Relaxed structures: LaTaO4

Superlattices of LaTaO4 and YTaO4 were built with (001) interfaces. Each has n planes of La and then n of Y, and n was varied. Each stands free: its atoms and lattice relaxed, so the two kinds of layer share one in-plane lattice. The two pure crystals are given unstrained, in the same structure.

LaYTa2O8 (Cm), 1 + 1 superlattice, unstable to distortion according to a learned potential, relaxed in HSE06 (VASP):
{"group": "Cm", "cell": {"a": 14.978, "b": 3.899, "c": 5.519, "beta": 91.06}, "sites": [["La", "2a", 0.1769, 0, 0.0107], ["O", "2a", 0.029, 0.5, 0.1222], ["O", "2a", 0.0924, 0, 0.4264], ["O", "2a", 0.1703, 0.5, 0.7271], ["O", "2a", 0.2007, 0.5, 0.2556], ["O", "2a", 0.303, 0, 0.7395], ["O", "2a", 0.3388, 0, 0.2414], ["O", "2a", 0.4048, 0.5, 0.9155], ["O", "2a", 0.4785, 0, 0.6365], ["Ta", "2a", 0.0832, 0.5, 0.4617], ["Ta", "2a", 0.4128, 0, 0.9656], ["Y", "2a", 0.3095, 0.5, 0.5258]]}

LaYTa2O8 (Cm), 1 + 1 superlattice, unstable to distortion according to a learned potential, relaxed in PBEsol (Quantum ESPRESSO):
{"group": "Cm", "cell": {"a": 14.836, "b": 3.905, "c": 5.491, "beta": 91.1}, "sites": [["La", "2a", 0.1757, 0, 0.0114], ["O", "2a", 0.0313, 0.5, 0.1171], ["O", "2a", 0.0923, 0, 0.4279], ["O", "2a", 0.1714, 0.5, 0.7297], ["O", "2a", 0.202, 0.5, 0.2554], ["O", "2a", 0.3016, 0, 0.7396], ["O", "2a", 0.3377, 0, 0.2446], ["O", "2a", 0.4048, 0.5, 0.9167], ["O", "2a", 0.476, 0, 0.6316], ["Ta", "2a", 0.084, 0.5, 0.4614], ["Ta", "2a", 0.4122, 0, 0.9656], ["Y", "2a", 0.311, 0.5, 0.527]]}

LaYTa2O8 (Cm), 1 + 1 superlattice, unstable to distortion according to a learned potential, relaxed in r2SCAN (VASP):
{"group": "Cm", "cell": {"a": 14.908, "b": 3.913, "c": 5.529, "beta": 91.09}, "sites": [["La", "2a", 0.1745, 0, 0.0096], ["O", "2a", 0.031, 0.5, 0.1179], ["O", "2a", 0.0916, 0, 0.4284], ["O", "2a", 0.1703, 0.5, 0.7278], ["O", "2a", 0.2017, 0.5, 0.2559], ["O", "2a", 0.3022, 0, 0.741], ["O", "2a", 0.3393, 0, 0.2445], ["O", "2a", 0.4056, 0.5, 0.9177], ["O", "2a", 0.4764, 0, 0.6323], ["Ta", "2a", 0.0833, 0.5, 0.4617], ["Ta", "2a", 0.4125, 0, 0.9663], ["Y", "2a", 0.3117, 0.5, 0.525]]}

LaYTa2O8 (Cm), 2 + 2 superlattice, unstable to distortion according to a learned potential, relaxed in HSE06 (VASP):
{"group": "Cm", "cell": {"a": 14.994, "b": 3.892, "c": 11.037, "beta": 90.34}, "sites": [["La", "2a", 0.1783, 0, 0.7585], ["La", "2a", 0.3305, 0.5, 0.0035], ["O", "2a", 0.0247, 0.5, 0.3145], ["O", "2a", 0.0256, 0.5, 0.8135], ["O", "2a", 0.087, 0, 0.9668], ["O", "2a", 0.0989, 0, 0.4538], ["O", "2a", 0.1568, 0.5, 0.1299], ["O", "2a", 0.1701, 0.5, 0.6119], ["O", "2a", 0.1963, 0.5, 0.8845], ["O", "2a", 0.2019, 0.5, 0.3704], ["O", "2a", 0.2987, 0, 0.1288], ["O", "2a", 0.3028, 0, 0.6168], ["O", "2a", 0.3332, 0, 0.3705], ["O", "2a", 0.3352, 0, 0.8601], ["O", "2a", 0.4061, 0.5, 0.7031], ["O", "2a", 0.4071, 0.5, 0.2142], ["O", "2a", 0.4664, 0, 0.0617], ["O", "2a", 0.481, 0, 0.5641], ["Ta", "2a", 0.0839, 0.5, 0.9909], ["Ta", "2a", 0.0868, 0.5, 0.4748], ["Ta", "2a", 0.413, 0, 0.2359], ["Ta", "2a", 0.417, 0, 0.7253], ["Y", "2a", 0.1911, 0, 0.2622], ["Y", "2a", 0.3076, 0.5, 0.5123]]}

LaYTa2O8 (Cm), 2 + 2 superlattice, unstable to distortion according to a learned potential, relaxed in PBEsol (Quantum ESPRESSO):
{"group": "Cm", "cell": {"a": 14.845, "b": 3.898, "c": 10.989, "beta": 90.25}, "sites": [["La", "2a", 0.1757, 0, 0.7581], ["La", "2a", 0.3299, 0.5, 0.0048], ["O", "2a", 0.0278, 0.5, 0.8112], ["O", "2a", 0.0279, 0.5, 0.3112], ["O", "2a", 0.0869, 0, 0.9663], ["O", "2a", 0.099, 0, 0.4548], ["O", "2a", 0.1598, 0.5, 0.1294], ["O", "2a", 0.1706, 0.5, 0.613], ["O", "2a", 0.1974, 0.5, 0.8829], ["O", "2a", 0.2035, 0.5, 0.3704], ["O", "2a", 0.2978, 0, 0.1294], ["O", "2a", 0.301, 0, 0.6174], ["O", "2a", 0.3327, 0, 0.3723], ["O", "2a", 0.3339, 0, 0.8622], ["O", "2a", 0.4058, 0.5, 0.7038], ["O", "2a", 0.4077, 0.5, 0.2151], ["O", "2a", 0.4653, 0, 0.0601], ["O", "2a", 0.4781, 0, 0.5615], ["Ta", "2a", 0.0847, 0.5, 0.9902], ["Ta", "2a", 0.0871, 0.5, 0.4748], ["Ta", "2a", 0.4128, 0, 0.2359], ["Ta", "2a", 0.4157, 0, 0.726], ["Y", "2a", 0.1901, 0, 0.2637], ["Y", "2a", 0.3089, 0.5, 0.5133]]}

LaYTa2O8 (Cm), 2 + 2 superlattice, unstable to distortion according to a learned potential, relaxed in r2SCAN (VASP):
{"group": "Cm", "cell": {"a": 14.912, "b": 3.906, "c": 11.067, "beta": 90.25}, "sites": [["La", "2a", 0.175, 0, 0.7574], ["La", "2a", 0.3309, 0.5, 0.0041], ["O", "2a", 0.0274, 0.5, 0.312], ["O", "2a", 0.0277, 0.5, 0.8109], ["O", "2a", 0.086, 0, 0.9668], ["O", "2a", 0.0984, 0, 0.455], ["O", "2a", 0.1579, 0.5, 0.1292], ["O", "2a", 0.1697, 0.5, 0.6121], ["O", "2a", 0.197, 0.5, 0.8838], ["O", "2a", 0.203, 0.5, 0.3705], ["O", "2a", 0.2981, 0, 0.1303], ["O", "2a", 0.3017, 0, 0.6177], ["O", "2a", 0.3341, 0, 0.3723], ["O", "2a", 0.3353, 0, 0.8614], ["O", "2a", 0.4067, 0.5, 0.704], ["O", "2a", 0.4082, 0.5, 0.2157], ["O", "2a", 0.4655, 0, 0.0606], ["O", "2a", 0.4784, 0, 0.5616], ["Ta", "2a", 0.0842, 0.5, 0.9905], ["Ta", "2a", 0.0867, 0.5, 0.475], ["Ta", "2a", 0.4131, 0, 0.2366], ["Ta", "2a", 0.4163, 0, 0.7259], ["Y", "2a", 0.1889, 0, 0.2625], ["Y", "2a", 0.3096, 0.5, 0.5122]]}

YTaO4 (Cmc21), unstable to distortion according to a learned potential, relaxed in HSE06 (VASP):
{"group": "Cmc2_1", "cell": {"a": 3.838, "b": 15.243, "c": 5.404}, "sites": [["O", "4a", 0, 0.0992, 0.4067], ["O", "4a", 0, 0.2998, 0.7427], ["O", "4a", 0, 0.3328, 0.2397], ["O", "4a", 0, 0.479, 0.6352], ["Ta", "4a", 0, 0.4146, 0.9643], ["Y", "4a", 0, 0.1944, 0.0253]]}
